Sr2BiNbO6 (C2/m)

Sr2BiNbO6 was built from Ba2BiNbO6 (C2/m) by replacing Ba by Sr.

Method
We optimised the atoms and lattice with plane-wave HSE06 in our DFT code, keeping the symmetry. For comparison we relaxed it with r2SCAN (our DFT code), the machine-learned potential MACE-MPA-0 and r2SCAN+rVV10 (our DFT code).

Computing times, on virtual CPUs of a shared AMD EPYC server
Method | k-points | One run
HSE06 (our DFT code) | 5×5×5 | 86 s on 2 CPUs
HSE06 (VASP) | 3×3×3 | not given
r2SCAN (our DFT code) | 5×5×5 | 50 s on 1 CPU
r2SCAN+rVV10 (our DFT code) | 5×5×5 | 34 s on 1 CPU
TASK (GPAW) | 5×5×5 | not given
DD-RSH-CAM (our DFT code) | 3×3×3 | 66 s on 1 CPU
MACE-MPA-0 | n/a | under 1 s on 1 CPU
One run is the wall time to compute the 10-atom cell from scratch, at fixed geometry with those k-points, plus any analysis of its bands, orbitals and charges, which differs between methods. One run of DD-RSH-CAM (our DFT code) leaves out the run for its permittivity. Semilocal runs correct the energies, forces and stresses of HSE06 (VASP) for a coarse k-mesh, and a single run's time leaves them out.

A machine-learned potential finds that this structure, once disturbed, distorts and gains at least 16 meV per atom. Spin-orbit coupling is left out of the properties listed below, though the crystal holds Bi.

Structure
Monoclinic, C2/m (No. 12), with a = 10.120 Å, b = 5.913 Å, c = 5.949 Å, β = 124.4°
O 4i (0.2748, 0, 0.172), 8j (0.0591, 0.265, 0.333)
Nb 2d (0, 1/2, 1/2)
Sr 4i (0.2466, 0, 0.728)
Bi 2a (0, 0, 0)

Sr has 5 O at 2.49 to 2.59 Å; Nb has 6 O at 1.99 Å; Bi has 6 O at 2.32 to 2.36 Å.

Stability
At 0 K, PBEsol in our DFT code finds it unstable, with imaginary vibration at the zone centre (down to 53i cm⁻¹).

Properties
Property | HSE06 | r2SCAN | MACE-MPA-0 | r2SCAN+rVV10
Band gap (eV) | 2.98 | 2.24 | n/a | 2.18
Formation energy (eV/atom) | −2.488 | −2.680 | −2.589 | −2.740
Volume per atom (Å³) | 14.68 | 14.78 | 15.36 | 14.63
Bulk modulus (GPa) | n/a | n/a | 123 | n/a
Harmonic-mean electron mass (m_e) | n/a | 0.504 | n/a | 0.497
Harmonic-mean hole mass (m_e) | n/a | 0.46 | n/a | 0.45
Shear modulus (GPa) | n/a | n/a | 44 | n/a

In HSE06 the gap is indirect.